Relaxed structures: Ti2AlC

In Ti2AlC, one Ti atom in 16 was replaced by Ca, Co or Zn. All runs used one cell of 32 atoms, in which the atoms and the lattice relaxed.

Ti2AlC (P63/mmc), relaxed in vdW-DF3-opt2 (Quantum ESPRESSO):
{"group": "P6_3/mmc", "cell": {"a": 3.054, "c": 13.68}, "sites": [["Al", "2c", "1/3", "2/3", 0.25], ["C", "2a", 0, 0, 0], ["Ti", "4f", "1/3", "2/3", 0.5835]]}

Ca substituting for Ti in Ti2AlC (P63/mmc), 1 in 16, relaxed in r2SCAN (our DFT code):
{"group": "P3m1", "cell": {"a": 6.165, "c": 13.889}, "sites": [["Al", "1a", 0, 0, 0.2491], ["Al", "1c", "2/3", "1/3", 0.7482], ["Al", "3d", 0.004, 0.502, 0.2479], ["Al", "3d", 0.1807, 0.3615, 0.758], ["C", "1b", "1/3", "2/3", 0.0028], ["C", "1b", "1/3", "2/3", 0.4976], ["C", "3d", 0.3327, 0.1664, 0.0017], ["C", "3d", 0.3466, 0.1733, 0.4918], ["Ca", "1a", 0, 0, 0.6011], ["Ti", "1a", 0, 0, 0.9184], ["Ti", "1c", "2/3", "1/3", 0.0845], ["Ti", "1c", "2/3", "1/3", 0.4089], ["Ti", "3d", 0.165, 0.33, 0.4149], ["Ti", "3d", 0.1664, 0.3328, 0.084], ["Ti", "3d", 0.5001, 0.0002, 0.9206], ["Ti", "3d", 0.5018, 0.0037, 0.5777]]}

Ca substituting for Ti in Ti2AlC (P63/mmc), 1 in 16, relaxed in PBEsol (our DFT code):
{"group": "P3m1", "cell": {"a": 6.125, "c": 13.816}, "sites": [["Al", "1a", 0, 0, 0.2491], ["Al", "1c", "2/3", "1/3", 0.7477], ["Al", "3d", 0.0034, 0.5017, 0.248], ["Al", "3d", 0.1793, 0.3587, 0.7583], ["C", "1b", "1/3", "2/3", 0.0028], ["C", "1b", "1/3", "2/3", 0.4975], ["C", "3d", 0.3327, 0.1663, 0.0019], ["C", "3d", 0.3458, 0.1729, 0.4918], ["Ca", "1a", 0, 0, 0.6005], ["Ti", "1a", 0, 0, 0.919], ["Ti", "1c", "2/3", "1/3", 0.0843], ["Ti", "1c", "2/3", "1/3", 0.4088], ["Ti", "3d", 0.1652, 0.3304, 0.4148], ["Ti", "3d", 0.1665, 0.333, 0.0839], ["Ti", "3d", 0.5002, 0.0005, 0.9209], ["Ti", "3d", 0.5019, 0.0039, 0.5772]]}

Ca substituting for Ti in Ti2AlC (P63/mmc), 1 in 16, relaxed in vdW-DF3-opt2 (Quantum ESPRESSO):
{"group": "P3m1", "cell": {"a": 6.159, "c": 13.851}, "sites": [["Al", "1a", 0, 0, 0.2491], ["Al", "1c", "2/3", "1/3", 0.748], ["Al", "3d", 0.0035, 0.5018, 0.248], ["Al", "3d", 0.1794, 0.3587, 0.758], ["C", "1b", "1/3", "2/3", 0.0027], ["C", "1b", "1/3", "2/3", 0.4976], ["C", "3d", 0.3327, 0.1663, 0.0018], ["C", "3d", 0.3458, 0.1729, 0.4919], ["Ca", "1a", 0, 0, 0.6006], ["Ti", "1a", 0, 0, 0.9186], ["Ti", "1c", "2/3", "1/3", 0.0846], ["Ti", "1c", "2/3", "1/3", 0.4087], ["Ti", "3d", 0.1651, 0.3303, 0.4146], ["Ti", "3d", 0.1665, 0.3329, 0.0841], ["Ti", "3d", 0.5003, 0.0005, 0.9206], ["Ti", "3d", 0.5019, 0.0037, 0.5777]]}

Ca substituting for Ti in Ti2AlC (P63/mmc), 1 in 16, relaxed in r2SCAN+rVV10 (our DFT code):
{"group": "P3m1", "cell": {"a": 6.153, "c": 13.862}, "sites": [["Al", "1a", 0, 0, 0.2491], ["Al", "1c", "2/3", "1/3", 0.7483], ["Al", "3d", 0.0039, 0.502, 0.2479], ["Al", "3d", 0.1805, 0.3609, 0.7579], ["C", "1b", "1/3", "2/3", 0.0027], ["C", "1b", "1/3", "2/3", 0.4977], ["C", "3d", 0.3327, 0.1664, 0.0016], ["C", "3d", 0.3464, 0.1732, 0.4918], ["Ca", "1a", 0, 0, 0.6011], ["Ti", "1a", 0, 0, 0.9182], ["Ti", "1c", "2/3", "1/3", 0.0846], ["Ti", "1c", "2/3", "1/3", 0.4087], ["Ti", "3d", 0.1651, 0.3301, 0.4147], ["Ti", "3d", 0.1664, 0.3328, 0.0841], ["Ti", "3d", 0.5001, 0.0002, 0.9205], ["Ti", "3d", 0.5018, 0.0036, 0.578]]}

Ca substituting for Ti in Ti2AlC (P63/mmc), 1 in 16, relaxed in HSE06 (our DFT code):
{"group": "P3m1", "cell": {"a": 6.14, "c": 13.85}, "sites": [["Al", "1a", 0, 0, 0.2491], ["Al", "1c", "2/3", "1/3", 0.7481], ["Al", "3d", 0.0037, 0.5018, 0.2478], ["Al", "3d", 0.1796, 0.3592, 0.7582], ["C", "1b", "1/3", "2/3", 0.0028], ["C", "1b", "1/3", "2/3", 0.4975], ["C", "3d", 0.3328, 0.1664, 0.0017], ["C", "3d", 0.3469, 0.1735, 0.4916], ["Ca", "1a", 0, 0, 0.6009], ["Ti", "1a", 0, 0, 0.9192], ["Ti", "1c", "2/3", "1/3", 0.0839], ["Ti", "1c", "2/3", "1/3", 0.409], ["Ti", "3d", 0.1649, 0.3299, 0.4153], ["Ti", "3d", 0.1664, 0.3328, 0.0836], ["Ti", "3d", 0.5001, 0.0001, 0.9211], ["Ti", "3d", 0.502, 0.004, 0.5772]]}

Co substituting for Ti in Ti2AlC (P63/mmc), 1 in 16, relaxed in r2SCAN (our DFT code):
{"group": "P3m1", "cell": {"a": 6.067, "c": 13.645}, "sites": [["Al", "1a", 0, 0, 0.2505], ["Al", "1c", "2/3", "1/3", 0.7502], ["Al", "3d", 0.1619, 0.3238, 0.7472], ["Al", "3d", 0.5004, 0.0007, 0.2507], ["C", "1b", "1/3", "2/3", 0.5005], ["C", "1b", "1/3", "2/3", 0.9984], ["C", "3d", 0.3299, 0.1649, 0.5035], ["C", "3d", 0.3341, 0.167, 0.9991], ["Co", "1a", 0, 0, 0.5816], ["Ti", "1a", 0, 0, 0.916], ["Ti", "1c", "2/3", "1/3", 0.0829], ["Ti", "1c", "2/3", "1/3", 0.4189], ["Ti", "3d", 0.0008, 0.5004, 0.5856], ["Ti", "3d", 0.1649, 0.3297, 0.4176], ["Ti", "3d", 0.1669, 0.3338, 0.0832], ["Ti", "3d", 0.5002, 0.0004, 0.9134]]}

Co substituting for Ti in Ti2AlC (P63/mmc), 1 in 16, relaxed in PBEsol (our DFT code):
{"group": "P3m1", "cell": {"a": 6.032, "c": 13.564}, "sites": [["Al", "1a", 0, 0, 0.2505], ["Al", "1c", "2/3", "1/3", 0.75], ["Al", "3d", 0.1623, 0.3246, 0.7473], ["Al", "3d", 0.5003, 0.0006, 0.2507], ["C", "1b", "1/3", "2/3", 0.5004], ["C", "1b", "1/3", "2/3", 0.9983], ["C", "3d", 0.3296, 0.1648, 0.5037], ["C", "3d", 0.3341, 0.167, 0.999], ["Co", "1a", 0, 0, 0.5802], ["Ti", "1a", 0, 0, 0.9161], ["Ti", "1c", "2/3", "1/3", 0.0828], ["Ti", "1c", "2/3", "1/3", 0.4195], ["Ti", "3d", 0.0013, 0.5007, 0.5857], ["Ti", "3d", 0.1651, 0.3302, 0.4178], ["Ti", "3d", 0.1669, 0.3338, 0.0831], ["Ti", "3d", 0.5003, 0.0006, 0.9135]]}

Co substituting for Ti in Ti2AlC (P63/mmc), 1 in 16, relaxed in vdW-DF3-opt2 (Quantum ESPRESSO):
{"group": "P3m1", "cell": {"a": 6.064, "c": 13.606}, "sites": [["Al", "1a", 0, 0, 0.2505], ["Al", "1c", "2/3", "1/3", 0.75], ["Al", "3d", 0.1622, 0.3245, 0.7472], ["Al", "3d", 0.5002, 0.0004, 0.2508], ["C", "1b", "1/3", "2/3", 0.5004], ["C", "1b", "1/3", "2/3", 0.9983], ["C", "3d", 0.3297, 0.1649, 0.5037], ["C", "3d", 0.3341, 0.167, 0.999], ["Co", "1a", 0, 0, 0.5808], ["Ti", "1a", 0, 0, 0.9159], ["Ti", "1c", "2/3", "1/3", 0.0831], ["Ti", "1c", "2/3", "1/3", 0.419], ["Ti", "3d", 0.001, 0.5005, 0.5858], ["Ti", "3d", 0.165, 0.33, 0.4176], ["Ti", "3d", 0.1669, 0.3339, 0.0833], ["Ti", "3d", 0.5003, 0.0006, 0.9132]]}

Co substituting for Ti in Ti2AlC (P63/mmc), 1 in 16, relaxed in r2SCAN+rVV10 (our DFT code):
{"group": "P3m1", "cell": {"a": 6.055, "c": 13.621}, "sites": [["Al", "1a", 0, 0, 0.2505], ["Al", "1c", "2/3", "1/3", 0.7502], ["Al", "3d", 0.1619, 0.3238, 0.7471], ["Al", "3d", 0.5004, 0.0008, 0.2507], ["C", "1b", "1/3", "2/3", 0.5005], ["C", "1b", "1/3", "2/3", 0.9984], ["C", "3d", 0.3298, 0.1649, 0.5036], ["C", "3d", 0.3341, 0.167, 0.999], ["Co", "1a", 0, 0, 0.5819], ["Ti", "1a", 0, 0, 0.9159], ["Ti", "1c", "2/3", "1/3", 0.0831], ["Ti", "1c", "2/3", "1/3", 0.4188], ["Ti", "3d", 0.0008, 0.5004, 0.5858], ["Ti", "3d", 0.1649, 0.3298, 0.4174], ["Ti", "3d", 0.1669, 0.3338, 0.0834], ["Ti", "3d", 0.5002, 0.0004, 0.9132]]}

Co substituting for Ti in Ti2AlC (P63/mmc), 1 in 16, relaxed in HSE06 (our DFT code):
{"group": "P3m1", "cell": {"a": 6.047, "c": 13.608}, "sites": [["Al", "1a", 0, 0, 0.2504], ["Al", "1c", "2/3", "1/3", 0.75], ["Al", "3d", 0.1628, 0.3257, 0.7473], ["Al", "3d", 0.5005, 0.0009, 0.2506], ["C", "1b", "1/3", "2/3", 0.4998], ["C", "1b", "1/3", "2/3", 0.9986], ["C", "3d", 0.3304, 0.1652, 0.5036], ["C", "3d", 0.3341, 0.167, 0.999], ["Co", "1a", 0, 0, 0.5833], ["Ti", "1a", 0, 0, 0.9161], ["Ti", "1c", "2/3", "1/3", 0.0822], ["Ti", "1c", "2/3", "1/3", 0.42], ["Ti", "3d", 0.0021, 0.5011, 0.5846], ["Ti", "3d", 0.1645, 0.329, 0.4181], ["Ti", "3d", 0.1667, 0.3334, 0.0826], ["Ti", "3d", 0.5, 0, 0.9141]]}

Zn substituting for Ti in Ti2AlC (P63/mmc), 1 in 16, relaxed in r2SCAN (our DFT code):
{"group": "P3m1", "cell": {"a": 6.104, "c": 13.729}, "sites": [["Al", "1a", 0, 0, 0.2505], ["Al", "1c", "2/3", "1/3", 0.7497], ["Al", "3d", 0.0029, 0.5014, 0.2499], ["Al", "3d", 0.1681, 0.3362, 0.7506], ["C", "1b", "1/3", "2/3", 0.5006], ["C", "1b", "1/3", "2/3", 0.9998], ["C", "3d", 0.3339, 0.167, 0.9999], ["C", "3d", 0.3431, 0.1716, 0.497], ["Ti", "1a", 0, 0, 0.9173], ["Ti", "1c", "2/3", "1/3", 0.0837], ["Ti", "1c", "2/3", "1/3", 0.4137], ["Ti", "3d", 0.1642, 0.3283, 0.4181], ["Ti", "3d", 0.1669, 0.3337, 0.0833], ["Ti", "3d", 0.5002, 0.0004, 0.9158], ["Ti", "3d", 0.5006, 0.0012, 0.5833], ["Zn", "1a", 0, 0, 0.5908]]}

Zn substituting for Ti in Ti2AlC (P63/mmc), 1 in 16, relaxed in PBEsol (our DFT code):
{"group": "P3m1", "cell": {"a": 6.068, "c": 13.647}, "sites": [["Al", "1a", 0, 0, 0.2507], ["Al", "1c", "2/3", "1/3", 0.7495], ["Al", "3d", 0.0026, 0.5013, 0.25], ["Al", "3d", 0.1681, 0.3362, 0.7508], ["C", "1b", "1/3", "2/3", 0.5005], ["C", "1b", "1/3", "2/3", 0.9998], ["C", "3d", 0.334, 0.167, 0.0001], ["C", "3d", 0.3428, 0.1714, 0.4972], ["Ti", "1a", 0, 0, 0.9176], ["Ti", "1c", "2/3", "1/3", 0.0836], ["Ti", "1c", "2/3", "1/3", 0.4138], ["Ti", "3d", 0.1644, 0.3288, 0.4181], ["Ti", "3d", 0.1669, 0.3338, 0.0832], ["Ti", "3d", 0.5004, 0.0007, 0.916], ["Ti", "3d", 0.5005, 0.001, 0.5831], ["Zn", "1a", 0, 0, 0.5893]]}

Zn substituting for Ti in Ti2AlC (P63/mmc), 1 in 16, relaxed in vdW-DF3-opt2 (Quantum ESPRESSO):
{"group": "P3m1", "cell": {"a": 6.102, "c": 13.687}, "sites": [["Al", "1a", 0, 0, 0.2505], ["Al", "1c", "2/3", "1/3", 0.7495], ["Al", "3d", 0.0028, 0.5014, 0.25], ["Al", "3d", 0.1682, 0.3364, 0.7507], ["C", "1b", "1/3", "2/3", 0.5004], ["C", "1b", "1/3", "2/3", 0.9997], ["C", "3d", 0.3339, 0.167, 0], ["C", "3d", 0.3428, 0.1714, 0.4971], ["Ti", "1a", 0, 0, 0.9173], ["Ti", "1c", "2/3", "1/3", 0.0839], ["Ti", "1c", "2/3", "1/3", 0.4135], ["Ti", "3d", 0.1643, 0.3285, 0.4179], ["Ti", "3d", 0.1669, 0.3338, 0.0834], ["Ti", "3d", 0.5004, 0.0008, 0.9158], ["Ti", "3d", 0.5005, 0.001, 0.5833], ["Zn", "1a", 0, 0, 0.5905]]}

Zn substituting for Ti in Ti2AlC (P63/mmc), 1 in 16, relaxed in r2SCAN+rVV10 (our DFT code):
{"group": "P3m1", "cell": {"a": 6.092, "c": 13.703}, "sites": [["Al", "1a", 0, 0, 0.2505], ["Al", "1c", "2/3", "1/3", 0.7497], ["Al", "3d", 0.0028, 0.5014, 0.2499], ["Al", "3d", 0.1679, 0.3359, 0.7505], ["C", "1b", "1/3", "2/3", 0.5006], ["C", "1b", "1/3", "2/3", 0.9998], ["C", "3d", 0.3339, 0.167, 0.9999], ["C", "3d", 0.343, 0.1715, 0.4971], ["Ti", "1a", 0, 0, 0.9171], ["Ti", "1c", "2/3", "1/3", 0.0839], ["Ti", "1c", "2/3", "1/3", 0.4137], ["Ti", "3d", 0.1642, 0.3284, 0.418], ["Ti", "3d", 0.1669, 0.3337, 0.0834], ["Ti", "3d", 0.5002, 0.0004, 0.9156], ["Ti", "3d", 0.5006, 0.0011, 0.5835], ["Zn", "1a", 0, 0, 0.5907]]}

Zn substituting for Ti in Ti2AlC (P63/mmc), 1 in 16, relaxed in HSE06 (our DFT code):
{"group": "P3m1", "cell": {"a": 6.085, "c": 13.691}, "sites": [["Al", "1a", 0, 0, 0.2506], ["Al", "1c", "2/3", "1/3", 0.7498], ["Al", "3d", 0.003, 0.5015, 0.2497], ["Al", "3d", 0.1691, 0.3382, 0.751], ["C", "1b", "1/3", "2/3", 0], ["C", "1b", "1/3", "2/3", 0.5004], ["C", "3d", 0.3338, 0.1669, 0], ["C", "3d", 0.3442, 0.1721, 0.4967], ["Ti", "1a", 0, 0, 0.9177], ["Ti", "1c", "2/3", "1/3", 0.0831], ["Ti", "1c", "2/3", "1/3", 0.4137], ["Ti", "3d", 0.164, 0.328, 0.4186], ["Ti", "3d", 0.1668, 0.3335, 0.0828], ["Ti", "3d", 0.5001, 0.0002, 0.9165], ["Ti", "3d", 0.5006, 0.0013, 0.5827], ["Zn", "1a", 0, 0, 0.591]]}
